ScIn2Ga2N5 (Immm)

The starting structure is that of InN (Fm-3m), with 2/5 of the In replaced by Ga and 1/5 of the In replaced by Sc in one ordered arrangement.

How was it computed?
Structure relaxed by r2SCAN in the program VASP. Also run on that structure: the hybrid HSE06 (VASP). Relaxed separately: PBEsol (VASP).

Computing times, on virtual CPUs of a shared Intel Xeon server
Method | k-points | One run
r2SCAN (VASP) | 8×8×8 | 5.6 min on 2 CPUs
PBEsol (VASP) | 8×8×8 | 3.5 min on 2 CPUs
TM (VASP) | 8×8×8 | 5.3 min on 2 CPUs
HSE06 (VASP) | 5×5×5 | 38 min on 16 CPUs
One run is the wall time to compute the 10-atom cell from scratch, at fixed geometry with those k-points, plus any analysis of its bands, orbitals and charges, which differs between methods.

A machine-learned potential finds that this structure, once disturbed, distorts and gains at least 152 meV per atom.

Where are the atoms?
The crystal is orthorhombic (Immm). Its primitive cell in extended XYZ format, in Å:
10
Lattice="-3.1417 0 0 0 4.5397 0 1.5708 -2.2699 -7.8432" pbc="T T T"
N 0 2.27 0
N 0 2.27 -6.205
N -1.571 0 -4.555
N 0 2.27 -3.288
N -1.571 0 -1.638
Sc 0 0 0
Ga -1.571 2.27 -4.673
Ga 0 0 -3.17
In 0 0 -6.205
In -1.571 2.27 -1.638

What is known of its stability?
At 0 K, the machine-learned potential SevenNet-0 finds it unstable, with imaginary vibration at the zone centre (down to 240i cm⁻¹).

What does the calculation predict?
Property | Method and value
Band gap (eV) | r2SCAN gives 1.47, HSE06 gives 2.10, PBEsol gives 0.95
Formation energy (eV/atom) | r2SCAN gives −0.432, PBEsol gives −0.364
Volume per atom (Å³) | r2SCAN gives 11.19, PBEsol gives 11.09
Bulk modulus (GPa) | PBEsol gives 201
Harmonic-mean electron mass (m_e) | PBEsol gives 0.258
Harmonic-mean hole mass (m_e) | r2SCAN gives 0.52, PBEsol gives 0.51

In r2SCAN the valence edge is mainly N p; the conduction edge is mainly In s and Ga s. The tight-binding model GFN1-xTB has no result, as it failed a test of convergence.